Relaxed structures: HfZr3Ti2N6

In HfZr3Ti2N6, every Hf atom was replaced by V, Nb or Ta. Each began in the structure of HfZr3Ti2N6, and the atoms and the lattice relaxed within its symmetry.

HfZr3Ti2N6 (P-3m1), relaxed in r2SCAN (our DFT code):
{"group": "P-3m1", "cell": {"a": 3.163, "c": 15.439}, "sites": [["Hf", "1a", 0, 0, 0], ["N", "2c", 0, 0, 0.2606], ["N", "2d", "1/3", "2/3", 0.4135], ["N", "2d", "1/3", "2/3", 0.9168], ["Ti", "2d", "1/3", "2/3", 0.6641], ["Zr", "1b", 0, 0, 0.5], ["Zr", "2d", "1/3", "2/3", 0.1742]]}

HfZr3Ti2N6 (P-3m1), relaxed in N12 (VASP):
{"group": "P-3m1", "cell": {"a": 3.13, "c": 15.263}, "sites": [["Hf", "1a", 0, 0, 0], ["N", "2c", 0, 0, 0.2609], ["N", "2d", "1/3", "2/3", 0.4133], ["N", "2d", "1/3", "2/3", 0.9167], ["Ti", "2d", "1/3", "2/3", 0.664], ["Zr", "1b", 0, 0, 0.5], ["Zr", "2d", "1/3", "2/3", 0.1743]]}

HfZr3Ti2N6 (P-3m1), relaxed in r2SCAN+SOC (our DFT code):
{"group": "P-3m1", "cell": {"a": 3.162, "c": 15.438}, "sites": [["Hf", "1a", 0, 0, 0], ["N", "2c", 0, 0, 0.2606], ["N", "2d", "1/3", "2/3", 0.4135], ["N", "2d", "1/3", "2/3", 0.9168], ["Ti", "2d", "1/3", "2/3", 0.6642], ["Zr", "1b", 0, 0, 0.5], ["Zr", "2d", "1/3", "2/3", 0.1742]]}

HfZr3Ti2N6 (P-3m1), relaxed in HSE06 (our DFT code):
{"group": "P-3m1", "cell": {"a": 3.147, "c": 15.365}, "sites": [["Hf", "1a", 0, 0, 0], ["N", "2c", 0, 0, 0.2615], ["N", "2d", "1/3", "2/3", 0.4133], ["N", "2d", "1/3", "2/3", 0.9161], ["Ti", "2d", "1/3", "2/3", 0.6641], ["Zr", "1b", 0, 0, 0.5], ["Zr", "2d", "1/3", "2/3", 0.1747]]}

HfZr3Ti2N6 (P-3m1), relaxed in HSE12 (our DFT code):
{"group": "P-3m1", "cell": {"a": 3.142, "c": 15.349}, "sites": [["Hf", "1a", 0, 0, 0], ["N", "2c", 0, 0, 0.2618], ["N", "2d", "1/3", "2/3", 0.4132], ["N", "2d", "1/3", "2/3", 0.9162], ["Ti", "2d", "1/3", "2/3", 0.6641], ["Zr", "1b", 0, 0, 0.5], ["Zr", "2d", "1/3", "2/3", 0.1748]]}

VZr3Ti2N6 (P-3m1), relaxed in PBEsol (our DFT code):
{"group": "P-3m1", "cell": {"a": 3.098, "c": 15.016}, "sites": [["N", "2c", 0, 0, 0.2524], ["N", "2d", "1/3", "2/3", 0.4097], ["N", "2d", "1/3", "2/3", 0.9257], ["Ti", "2d", "1/3", "2/3", 0.6683], ["V", "1a", 0, 0, 0], ["Zr", "1b", 0, 0, 0.5], ["Zr", "2d", "1/3", "2/3", 0.1626]]}

VZr3Ti2N6 (P-3m1), relaxed in N12 (VASP):
{"group": "P-3m1", "cell": {"a": 3.095, "c": 14.924}, "sites": [["N", "2c", 0, 0, 0.2518], ["N", "2d", "1/3", "2/3", 0.4099], ["N", "2d", "1/3", "2/3", 0.9254], ["Ti", "2d", "1/3", "2/3", 0.6685], ["V", "1a", 0, 0, 0], ["Zr", "1b", 0, 0, 0.5], ["Zr", "2d", "1/3", "2/3", 0.162]]}

VZr3Ti2N6 (P-3m1), relaxed in r2SCAN+SOC (our DFT code):
{"group": "P-3m1", "cell": {"a": 3.126, "c": 15.097}, "sites": [["N", "2c", 0, 0, 0.2519], ["N", "2d", "1/3", "2/3", 0.4101], ["N", "2d", "1/3", "2/3", 0.9246], ["Ti", "2d", "1/3", "2/3", 0.6681], ["V", "1a", 0, 0, 0], ["Zr", "1b", 0, 0, 0.5], ["Zr", "2d", "1/3", "2/3", 0.1622]]}

VZr3Ti2N6 (P-3m1), relaxed in HSE06 (our DFT code):
{"group": "P-3m1", "cell": {"a": 3.112, "c": 14.964}, "sites": [["N", "2c", 0, 0, 0.2514], ["N", "2d", "1/3", "2/3", 0.4099], ["N", "2d", "1/3", "2/3", 0.9242], ["Ti", "2d", "1/3", "2/3", 0.6682], ["V", "1a", 0, 0, 0], ["Zr", "1b", 0, 0, 0.5], ["Zr", "2d", "1/3", "2/3", 0.1612]]}

VZr3Ti2N6 (P-3m1), relaxed in HSE12 (our DFT code):
{"group": "P-3m1", "cell": {"a": 3.11, "c": 14.931}, "sites": [["N", "2c", 0, 0, 0.2512], ["N", "2d", "1/3", "2/3", 0.4097], ["N", "2d", "1/3", "2/3", 0.9238], ["Ti", "2d", "1/3", "2/3", 0.6681], ["V", "1a", 0, 0, 0], ["Zr", "1b", 0, 0, 0.5], ["Zr", "2d", "1/3", "2/3", 0.1607]]}

NbZr3Ti2N6 (P-3m1), relaxed in PBEsol (our DFT code):
{"group": "P-3m1", "cell": {"a": 3.125, "c": 15.245}, "sites": [["N", "2c", 0, 0, 0.2579], ["N", "2d", "1/3", "2/3", 0.4122], ["N", "2d", "1/3", "2/3", 0.9168], ["Nb", "1a", 0, 0, 0], ["Ti", "2d", "1/3", "2/3", 0.6649], ["Zr", "1b", 0, 0, 0.5], ["Zr", "2d", "1/3", "2/3", 0.1703]]}

NbZr3Ti2N6 (P-3m1), relaxed in N12 (VASP):
{"group": "P-3m1", "cell": {"a": 3.117, "c": 15.181}, "sites": [["N", "2c", 0, 0, 0.2578], ["N", "2d", "1/3", "2/3", 0.4123], ["N", "2d", "1/3", "2/3", 0.9167], ["Nb", "1a", 0, 0, 0], ["Ti", "2d", "1/3", "2/3", 0.6649], ["Zr", "1b", 0, 0, 0.5], ["Zr", "2d", "1/3", "2/3", 0.1703]]}

NbZr3Ti2N6 (P-3m1), relaxed in r2SCAN+SOC (our DFT code):
{"group": "P-3m1", "cell": {"a": 3.149, "c": 15.35}, "sites": [["N", "2c", 0, 0, 0.2575], ["N", "2d", "1/3", "2/3", 0.4125], ["N", "2d", "1/3", "2/3", 0.9161], ["Nb", "1a", 0, 0, 0], ["Ti", "2d", "1/3", "2/3", 0.6649], ["Zr", "1b", 0, 0, 0.5], ["Zr", "2d", "1/3", "2/3", 0.1702]]}

NbZr3Ti2N6 (P-3m1), relaxed in HSE06 (our DFT code):
{"group": "P-3m1", "cell": {"a": 3.135, "c": 15.22}, "sites": [["N", "2c", 0, 0, 0.2574], ["N", "2d", "1/3", "2/3", 0.4123], ["N", "2d", "1/3", "2/3", 0.916], ["Nb", "1a", 0, 0, 0], ["Ti", "2d", "1/3", "2/3", 0.665], ["Zr", "1b", 0, 0, 0.5], ["Zr", "2d", "1/3", "2/3", 0.1697]]}

NbZr3Ti2N6 (P-3m1), relaxed in HSE12 (our DFT code):
{"group": "P-3m1", "cell": {"a": 3.131, "c": 15.196}, "sites": [["N", "2c", 0, 0, 0.2575], ["N", "2d", "1/3", "2/3", 0.4121], ["N", "2d", "1/3", "2/3", 0.9156], ["Nb", "1a", 0, 0, 0], ["Ti", "2d", "1/3", "2/3", 0.6649], ["Zr", "1b", 0, 0, 0.5], ["Zr", "2d", "1/3", "2/3", 0.1695]]}

TaZr3Ti2N6 (P-3m1), relaxed in PBEsol (our DFT code):
{"group": "P-3m1", "cell": {"a": 3.123, "c": 15.247}, "sites": [["N", "2c", 0, 0, 0.2581], ["N", "2d", "1/3", "2/3", 0.4121], ["N", "2d", "1/3", "2/3", 0.9192], ["Ta", "1a", 0, 0, 0], ["Ti", "2d", "1/3", "2/3", 0.6651], ["Zr", "1b", 0, 0, 0.5], ["Zr", "2d", "1/3", "2/3", 0.1706]]}

TaZr3Ti2N6 (P-3m1), relaxed in N12 (VASP):
{"group": "P-3m1", "cell": {"a": 3.115, "c": 15.178}, "sites": [["N", "2c", 0, 0, 0.2579], ["N", "2d", "1/3", "2/3", 0.4123], ["N", "2d", "1/3", "2/3", 0.9191], ["Ta", "1a", 0, 0, 0], ["Ti", "2d", "1/3", "2/3", 0.6651], ["Zr", "1b", 0, 0, 0.5], ["Zr", "2d", "1/3", "2/3", 0.1706]]}

TaZr3Ti2N6 (P-3m1), relaxed in r2SCAN+SOC (our DFT code):
{"group": "P-3m1", "cell": {"a": 3.145, "c": 15.343}, "sites": [["N", "2c", 0, 0, 0.2575], ["N", "2d", "1/3", "2/3", 0.4124], ["N", "2d", "1/3", "2/3", 0.9195], ["Ta", "1a", 0, 0, 0], ["Ti", "2d", "1/3", "2/3", 0.6653], ["Zr", "1b", 0, 0, 0.5], ["Zr", "2d", "1/3", "2/3", 0.1704]]}

TaZr3Ti2N6 (P-3m1), relaxed in HSE06 (our DFT code):
{"group": "P-3m1", "cell": {"a": 3.124, "c": 15.3}, "sites": [["N", "2c", 0, 0, 0.2584], ["N", "2d", "1/3", "2/3", 0.412], ["N", "2d", "1/3", "2/3", 0.9192], ["Ta", "1a", 0, 0, 0], ["Ti", "2d", "1/3", "2/3", 0.6651], ["Zr", "1b", 0, 0, 0.5], ["Zr", "2d", "1/3", "2/3", 0.1708]]}

TaZr3Ti2N6 (P-3m1), relaxed in HSE12 (our DFT code):
{"group": "P-3m1", "cell": {"a": 3.119, "c": 15.285}, "sites": [["N", "2c", 0, 0, 0.2587], ["N", "2d", "1/3", "2/3", 0.4119], ["N", "2d", "1/3", "2/3", 0.9191], ["Ta", "1a", 0, 0, 0], ["Ti", "2d", "1/3", "2/3", 0.6651], ["Zr", "1b", 0, 0, 0.5], ["Zr", "2d", "1/3", "2/3", 0.1708]]}

VZr3Ti2N6 (P-3m1), held on the lattice of HfZr3Ti2N6, relaxed in r2SCAN (our DFT code):
{"group": "P-3m1", "cell": {"a": 3.163, "c": 15.439}, "sites": [["N", "2c", 0, 0, 0.2513], ["N", "2d", "1/3", "2/3", 0.4106], ["N", "2d", "1/3", "2/3", 0.9238], ["Ti", "2d", "1/3", "2/3", 0.6681], ["V", "1a", 0, 0, 0], ["Zr", "1b", 0, 0, 0.5], ["Zr", "2d", "1/3", "2/3", 0.1621]]}

VZr3Ti2N6 (P-3m1), held on the lattice of HfZr3Ti2N6, relaxed in PBEsol (our DFT code):
{"group": "P-3m1", "cell": {"a": 3.14, "c": 15.336}, "sites": [["N", "2c", 0, 0, 0.2518], ["N", "2d", "1/3", "2/3", 0.4102], ["N", "2d", "1/3", "2/3", 0.9251], ["Ti", "2d", "1/3", "2/3", 0.6683], ["V", "1a", 0, 0, 0], ["Zr", "1b", 0, 0, 0.5], ["Zr", "2d", "1/3", "2/3", 0.1624]]}

VZr3Ti2N6 (P-3m1), held on the lattice of HfZr3Ti2N6, relaxed in N12 (VASP):
{"group": "P-3m1", "cell": {"a": 3.13, "c": 15.262}, "sites": [["N", "2c", 0, 0, 0.2518], ["N", "2d", "1/3", "2/3", 0.4104], ["N", "2d", "1/3", "2/3", 0.9245], ["Ti", "2d", "1/3", "2/3", 0.6682], ["V", "1a", 0, 0, 0], ["Zr", "1b", 0, 0, 0.5], ["Zr", "2d", "1/3", "2/3", 0.1624]]}

VZr3Ti2N6 (P-3m1), held on the lattice of HfZr3Ti2N6, relaxed in r2SCAN+SOC (our DFT code):
{"group": "P-3m1", "cell": {"a": 3.162, "c": 15.438}, "sites": [["N", "2c", 0, 0, 0.2513], ["N", "2d", "1/3", "2/3", 0.4106], ["N", "2d", "1/3", "2/3", 0.9238], ["Ti", "2d", "1/3", "2/3", 0.6681], ["V", "1a", 0, 0, 0], ["Zr", "1b", 0, 0, 0.5], ["Zr", "2d", "1/3", "2/3", 0.1621]]}

VZr3Ti2N6 (P-3m1), held on the lattice of HfZr3Ti2N6, relaxed in HSE06 (our DFT code):
{"group": "P-3m1", "cell": {"a": 3.146, "c": 15.366}, "sites": [["N", "2c", 0, 0, 0.2507], ["N", "2d", "1/3", "2/3", 0.4102], ["N", "2d", "1/3", "2/3", 0.9232], ["Ti", "2d", "1/3", "2/3", 0.6681], ["V", "1a", 0, 0, 0], ["Zr", "1b", 0, 0, 0.5], ["Zr", "2d", "1/3", "2/3", 0.1609]]}

VZr3Ti2N6 (P-3m1), held on the lattice of HfZr3Ti2N6, relaxed in HSE12 (our DFT code):
{"group": "P-3m1", "cell": {"a": 3.142, "c": 15.35}, "sites": [["N", "2c", 0, 0, 0.2504], ["N", "2d", "1/3", "2/3", 0.4099], ["N", "2d", "1/3", "2/3", 0.9228], ["Ti", "2d", "1/3", "2/3", 0.6681], ["V", "1a", 0, 0, 0], ["Zr", "1b", 0, 0, 0.5], ["Zr", "2d", "1/3", "2/3", 0.1605]]}
